Relaxed structures: KYF4

In KYF4, one K atom in 4 was replaced by Na or Sr. All runs used one cell of 24 atoms, in which the atoms and the lattice relaxed.

Na substituting for K in KYF4 (R-3m), 1 in 4, relaxed in PBE (VASP):
{"group": "R-3m", "cell": {"a": 8.021, "c": 20.621}, "sites": [["F", "6c", 0, 0, 0.1537], ["F", "6c", 0, 0, 0.3952], ["F", "18h", 0.0026, 0.5013, 0.1418], ["F", "18h", 0.0269, 0.5135, 0.6044], ["K", "9e", 0, 0.5, 0], ["Na", "3a", 0, 0, 0], ["Y", "3b", 0, 0, 0.5], ["Y", "9d", 0, 0.5, 0.5]]}

Sr substituting for K in KYF4 (R-3m), 1 in 4, relaxed in PBE (VASP):
{"group": "R-3m", "cell": {"a": 8.079, "c": 20.669}, "sites": [["F", "6c", 0, 0, 0.1331], ["F", "6c", 0, 0, 0.3959], ["F", "18h", 0.0003, 0.5002, 0.8548], ["F", "18h", 0.0229, 0.5115, 0.6074], ["K", "9e", 0, 0.5, 0], ["Sr", "3a", 0, 0, 0], ["Y", "3b", 0, 0, 0.5], ["Y", "9d", 0, 0.5, 0.5]]}
